Computed properties of In6Ga2As4SbP3 (Fmm2)

This crystal was modelled from In3AlAs2Sb2 (Pmm2; itself made from InSb by substitution) by replacing Al by Ga, then replacing 75% of the Sb by P in an ordered pattern.

r2SCAN: meta-GGA DFT (VASP), gave the structure
HSE06: hybrid DFT (VASP), at the r2SCAN geometry

Computing times, on virtual CPUs of a shared Intel Xeon server
Method | k-points | One run
r2SCAN (VASP) | 4×4×4 | 4.8 min on 6 CPUs
CAM-B3LYP (VASP) | 2×2×2 | 13 min on 8 CPUs
HSE06 (VASP) | 2×2×2 | 6.4 min on 8 CPUs
One run is the wall time to compute the 16-atom cell from scratch, at fixed geometry with those k-points, plus any analysis of its bands, orbitals and charges, which differs between methods.

Spin-orbit coupling is left out of the properties listed below, though the crystal holds Sb. The formation energy's elemental references include orthorhombic P.

The crystal is orthorhombic (Fmm2). Its primitive cell in POSCAR format:
In6Ga2As4SbP3
1.0
4.2192 -4.2231 0
4.2192 4.2231 0
-4.2192 0 11.9822
Ga As In P Sb
2 4 6 3 1
Direct
0.8912 0.3582 0.7495
0.3582 0.8912 0.7495
0.5683 0.0683 0.6367
0.0683 0.5683 0.6367
0.9407 0.9407 0.3813
0.4344 0.4344 0.3689
0.0147 0.0147 0.0008
0.4861 0.4861 0.0008
0.7448 0.7448 0.5053
0.2605 0.2605 0.5053
0.63 0.1151 0.2451
0.1151 0.63 0.2451
0.3114 0.8114 0.1228
0.8114 0.3114 0.1228
0.1823 0.1823 0.8647
0.6825 0.6825 0.865

Band gap (eV): r2SCAN gives 0.40, HSE06 gives 0.75
Formation energy (eV/atom): r2SCAN gives −0.355
Volume per atom (Å³): r2SCAN gives 26.69
Harmonic-mean electron mass (m_e): r2SCAN gives 0.034

In r2SCAN the gap is direct in this ordered cell; the valence edge is mainly As p and P p. CAM-B3LYP typically makes a semiconductor's gap 2.5 eV too wide. The hybrid CAM-B3LYP in the program VASP disagrees on the band gap, giving 3.04 eV. PBEsol in the program VASP disagrees on the band gap, giving 0.00 eV.

At 0 K, the machine-learned potential MACE-MPA-0 finds no imaginary vibration in a supercell of 64 atoms. Its r2SCAN energy of mixing from In3GaAs2Sb2 and In3GaAs2P2 in the Pmm2 structure is +5 meV/atom.